Relaxed structures: Ta2RuCo

In Ta2RuCo, every Ta atom was replaced by Nb or Mo. Each began in the structure of Ta2RuCo, and the atoms and the lattice relaxed within its symmetry.

Mo2RuCo (P4/mmm), held on the lattice of Ta2RuCo, spin-polarized, relaxed in PBEsol (doubtful):
{"group": "P4/mmm", "cell": {"a": 3.022, "c": 6.451}, "sites": [["Co", "1c", 0.5, 0.5, 0], ["Mo", "2g", 0, 0, 0.2351], ["Ru", "1d", 0.5, 0.5, 0.5]]}
